Relaxed structures: MnPt3

In MnPt3, a fraction x of the Mn atoms was replaced by Cr. Every composition used one cell of 16 atoms with 4 of these sites, and the atoms and the lattice relaxed.

MnPt3 (Pm-3m), spin-polarized, relaxed in PBEsol (VASP):
{"group": "Pm-3m", "cell": {"a": 3.872}, "sites": [["Mn", "1a", 0, 0, 0], ["Pt", "3c", 0, 0.5, 0.5]]}

Mn3CrPt12 (Im-3m), spin-polarized, relaxed in LDA (our DFT code):
{"group": "Im-3m", "cell": {"a": 7.679}, "sites": [["Cr", "2a", 0, 0, 0], ["Mn", "6b", 0, 0, 0.5], ["Pt", "24h", 0, 0.2492, 0.2492]]}

Mn3CrPt12 (Im-3m), spin-polarized, relaxed in r2SCAN (our DFT code):
{"group": "Im-3m", "cell": {"a": 7.815}, "sites": [["Cr", "2a", 0, 0, 0], ["Mn", "6b", 0, 0, 0.5], ["Pt", "24h", 0, 0.2494, 0.2494]]}

MnCrPt6 (P4/mmm), spin-polarized, relaxed in PBEsol (VASP) (doubtful):
{"group": "P4/mmm", "cell": {"a": 5.471, "c": 3.86}, "sites": [["Cr", "1a", 0, 0, 0], ["Mn", "1c", 0.5, 0.5, 0], ["Pt", "2f", 0, 0.5, 0], ["Pt", "4k", 0.2485, 0.2485, 0.5]]}

MnCrPt6 (P4/mmm), spin-polarized, relaxed in LDA (our DFT code) (doubtful):
{"group": "P4/mmm", "cell": {"a": 5.43, "c": 3.833}, "sites": [["Cr", "1a", 0, 0, 0], ["Mn", "1c", 0.5, 0.5, 0], ["Pt", "2f", 0, 0.5, 0], ["Pt", "4k", 0.2485, 0.2485, 0.5]]}

MnCrPt6 (P4/mmm), spin-polarized, relaxed in r2SCAN (our DFT code) (doubtful):
{"group": "P4/mmm", "cell": {"a": 5.526, "c": 3.893}, "sites": [["Cr", "1a", 0, 0, 0], ["Mn", "1c", 0.5, 0.5, 0], ["Pt", "2f", 0, 0.5, 0], ["Pt", "4k", 0.2484, 0.2484, 0.5]]}

MnCr3Pt12 (Im-3m), spin-polarized, relaxed in LDA (our DFT code):
{"group": "Im-3m", "cell": {"a": 7.67}, "sites": [["Cr", "6b", 0, 0, 0.5], ["Mn", "2a", 0, 0, 0], ["Pt", "24h", 0, 0.2507, 0.2507]]}
